Relaxed structures: Cd4ZnTe5

In Cd4ZnTe5, one Te atom in 15 (site 5 of 5) was replaced by As, Br or Sb. All runs used one cell of 30 atoms, in which the atoms and the lattice relaxed.

Cd4ZnTe5 (Cm), relaxed in PBEsol (VASP):
{"group": "Cm", "cell": {"a": 7.843, "b": 4.529, "c": 18.728, "beta": 98.05}, "sites": [["Cd", "2a", 0.0017, 0, 0.0059], ["Cd", "2a", 0.1004, 0.5, 0.8016], ["Cd", "2a", 0.1995, 0, 0.5972], ["Cd", "2a", 0.2977, 0.5, 0.3926], ["Te", "2a", 0.0506, 0.5, 0.6505], ["Te", "2a", 0.1489, 0, 0.4462], ["Te", "2a", 0.2467, 0.5, 0.2411], ["Te", "2a", 0.3528, 0, 0.0591], ["Te", "2a", 0.4517, 0.5, 0.8549], ["Zn", "2a", 0.3999, 0, 0.201]]}

As substituting for Te (site 5 of 5) in Cd4ZnTe5 (Cm), 1 in 15, relaxed in PBEsol (VASP):
30
Lattice="-0.0024 -7.8124 -0.0197 -6.7621 3.9041 0.0394 2.3345 -1.3478 -18.4079" pbc="T T T"
Cd 0.072 -5.058 -18.189
Cd -2.023 -1.437 -18.161
Cd 2.161 -1.441 -18.189
Te -2.176 -6.556 -17.378
Te -4.431 -2.653 -17.358
As 0.082 -2.652 -17.29
Zn 0.04 -2.628 -14.888
Zn -2.204 -6.54 -14.757
Zn -4.458 -2.637 -14.737
Te -2.198 -3.936 -14.005
Te -4.461 -0.029 -13.995
Te 0.055 -0.035 -14.005
Cd -2.209 -3.933 -11.214
Cd -4.465 -0.027 -11.203
Cd 0.046 -0.027 -11.214
Te 0.051 -5.237 -10.217
Te -2.206 -1.331 -10.198
Te -4.457 2.572 -10.178
Cd 0.03 -5.225 -7.422
Cd -2.225 -1.32 -7.399
Cd -4.477 2.583 -7.382
Te -2.219 -6.531 -6.418
Te -4.474 -2.628 -6.398
Te 0.036 -2.625 -6.416
Cd -4.481 -2.612 -3.591
Cd 0.009 -2.61 -3.607
Cd -2.234 1.28 -3.591
Te 0.027 -7.824 -2.631
Te -2.231 -3.927 -2.612
Te -4.485 -0.015 -2.59

Br substituting for Te (site 5 of 5) in Cd4ZnTe5 (Cm), 1 in 15, relaxed in PBEsol (VASP):
30
Lattice="0.0081 -7.8584 0.0017 -6.8176 3.9362 -0.0035 2.2654 -1.3079 -18.5418" pbc="T T T"
Cd 0.001 -5.292 -18.463
Cd -4.493 -5.203 -18.465
Cd -2.313 -1.282 -18.453
Te -2.272 -6.538 -17.413
Te -4.551 -2.613 -17.415
Br 0.003 -2.62 -17.429
Zn -2.275 -6.538 -14.758
Zn -4.553 -2.61 -14.76
Zn -0.008 -2.613 -14.673
Te -0.007 -7.842 -14.089
Te -2.289 -3.921 -14.091
Te -4.547 0.007 -14.098
Cd -2.268 -3.921 -11.265
Cd -4.546 0.007 -11.269
Cd -0.005 -0.002 -11.265
Te -4.542 -5.229 -10.289
Te -0.001 -5.237 -10.288
Te -2.277 -1.303 -10.283
Cd -4.537 -5.232 -7.484
Cd 0.004 -5.24 -7.482
Cd -2.266 -1.309 -7.473
Te -2.27 -6.542 -6.493
Te -4.546 -2.613 -6.495
Te 0.005 -2.621 -6.49
Cd -2.264 -6.521 -3.696
Cd -4.561 -2.628 -3.698
Cd 0.034 -2.637 -3.692
Te -2.268 -3.899 -2.702
Te -4.516 -0.011 -2.696
Te -0.025 -0.014 -2.702

Sb substituting for Te (site 5 of 5) in Cd4ZnTe5 (Cm), 1 in 15, relaxed in PBEsol (VASP):
30
Lattice="-0.0044 -7.8422 -0.0248 -6.7849 3.9172 0.0496 2.3632 -1.3644 -18.531" pbc="T T T"
Cd 0.091 -5.21 -18.401
Cd -2.127 -1.387 -18.356
Cd 2.293 -1.397 -18.401
Te -2.162 -6.593 -17.455
Te -4.425 -2.678 -17.43
Sb 0.108 -2.677 -17.41
Zn -4.467 -2.651 -14.796
Zn 0.025 -2.629 -14.836
Zn -2.202 1.272 -14.796
Te 0.056 -7.862 -14.067
Te -2.217 -3.965 -14.042
Te -4.465 -0.037 -14.044
Cd 0.049 -7.859 -11.27
Cd -2.223 -3.96 -11.245
Cd -4.47 -0.034 -11.241
Te 0.057 -5.25 -10.267
Te -2.202 -1.344 -10.256
Te -4.474 2.57 -10.218
Cd 0.043 -5.249 -7.468
Cd -2.217 -1.335 -7.457
Cd -4.482 2.582 -7.418
Te -4.471 -2.645 -6.46
Te 0.047 -2.642 -6.468
Te -2.21 1.272 -6.46
Cd -4.471 -2.628 -3.654
Cd 0.02 -2.627 -3.658
Cd -2.224 1.264 -3.654
Te 0.057 -7.855 -2.711
Te -2.223 -3.969 -2.686
Te -4.487 -0.024 -2.648
